Relaxed structures: WSiC2

One point defect at a time was put into WSiC2: Si-on-C antisite (4-fold site); Si vacancy. The perfect cell has 28 atoms. Its lattice was held, and the atoms relaxed.

A neutral Si-on-C antisite (4-fold site) in WSiC2 (R3m), 28-atom cell, relaxed in r2SCAN:
{"group": "R3", "cell": {"a": 8.201, "c": 16.754}, "sites": [["C", "3a", 0, 0, 0.5628], ["C", "9b", 0.0436, 0.2408, 0.7456], ["C", "9b", 0.0472, 0.2482, 0.2316], ["C", "9b", 0.1429, 0.7125, 0.5595], ["C", "9b", 0.1444, 0.7289, 0.0844], ["Si", "3a", 0, 0, 0.0941], ["Si", "3a", 0, 0, 0.2388], ["Si", "9b", 0.0459, 0.2353, 0.8604], ["Si", "9b", 0.1434, 0.7142, 0.1969], ["W", "3a", 0, 0, 0.6904], ["W", "9b", 0.0525, 0.2263, 0.3576], ["W", "9b", 0.1215, 0.7208, 0.6853]]}

A neutral Si-on-C antisite (4-fold site) in WSiC2 (R3m), 28-atom cell, relaxed in PBEsol:
{"group": "R3", "cell": {"a": 8.167, "c": 16.74}, "sites": [["C", "3a", 0, 0, 0.5633], ["C", "9b", 0.0457, 0.2412, 0.7461], ["C", "9b", 0.0473, 0.2469, 0.2308], ["C", "9b", 0.1433, 0.7132, 0.5599], ["C", "9b", 0.1464, 0.7278, 0.0837], ["Si", "3a", 0, 0, 0.0978], ["Si", "3a", 0, 0, 0.2414], ["Si", "9b", 0.0466, 0.2358, 0.8604], ["Si", "9b", 0.1434, 0.714, 0.1964], ["W", "3a", 0, 0, 0.6893], ["W", "9b", 0.0545, 0.2321, 0.3574], ["W", "9b", 0.1229, 0.7193, 0.6848]]}

A neutral Si vacancy in WSiC2 (R3m), 28-atom cell, relaxed in r2SCAN:
{"group": "R3", "cell": {"a": 8.201, "c": 16.754}, "sites": [["C", "3a", 0, 0, 0.1308], ["C", "3a", 0, 0, 0.6336], ["C", "9b", 0.04, 0.2351, 0.3223], ["C", "9b", 0.0533, 0.2708, 0.8149], ["C", "9b", 0.1392, 0.7088, 0.1354], ["C", "9b", 0.1415, 0.7368, 0.6521], ["Si", "9b", 0.0437, 0.2354, 0.4354], ["Si", "9b", 0.1404, 0.7141, 0.7684], ["W", "3a", 0, 0, 0.259], ["W", "9b", 0.0602, 0.2303, 0.9273], ["W", "9b", 0.1447, 0.7289, 0.2632]]}
